Computed properties of Al5N2PSbAs (Cm)

This crystal was built from In5N2PAs2 (Imm2; itself made from InAs by substitution) by replacing In by Al, then replacing 50% of the As by Sb in an ordered pattern.

Method
VASP relaxed the cell in r2SCAN, with PBE PAW potentials (N, Al, P, As, Sb), a 520 eV cutoff, Gaussian smearing of 0.1 eV. A copy was also relaxed with PBEsol (VASP) and the machine-learned potential SevenNet-l3i5.

Computing times, on virtual CPUs of a shared Intel Xeon server
Method | k-points | One run
r2SCAN (VASP) | 9×9×9 | not given
r2SCAN (GPAW) | 9×9×9 | 45 min on 8 CPUs
PBEsol (VASP) | 9×9×9 | not given
OFR2 (VASP) | 9×9×9 | not given
SevenNet-l3i5 | n/a | under 1 s on 1 CPU
One run is the wall time to compute the 10-atom cell from scratch, at fixed geometry with those k-points, plus any analysis of its bands, orbitals and charges, which differs between methods.

The formation energy's elemental references include orthorhombic P. The density of states is a broadened average over interpolated bands, and can be 20% or more from the value at the Fermi level itself.

Structure
Monoclinic, Cm (No. 8), with a = 20.510 Å, b = 3.387 Å, c = 4.945 Å, β = 103.6°
N 2a (0.7800, 0, 0.795), 2a (0.2101, 0, 0.228)
P 2a (0.0059, 0, 0.048)
Sb 2a (0.3873, 0, 0.420)
As 2a (0.6189, 0, 0.642)
Al 2a (0.5107, 0, 0.744), 2a (0.8773, 0, 0.956), 2a (0.2713, 0, 0.587), 2a (0.7176, 0, 0.029), 2a (0.1208, 0, 0.302)

Properties
Formation energy (eV/atom): r2SCAN gives −0.619, PBEsol gives −0.541, SevenNet-l3i5 gives −0.489
Volume per atom (Å³): r2SCAN gives 16.70, PBEsol gives 16.44, SevenNet-l3i5 gives 17.24
Bulk modulus (GPa): SevenNet-l3i5 gives 68
Density of states within 0.4 eV of E_F (states/eV per atom): r2SCAN gives 0.16, PBEsol gives 0.18

It has no band gap in r2SCAN.

Stability
At 0 K, SevenNet-l3i5 finds a vibration that is very soft or unstable.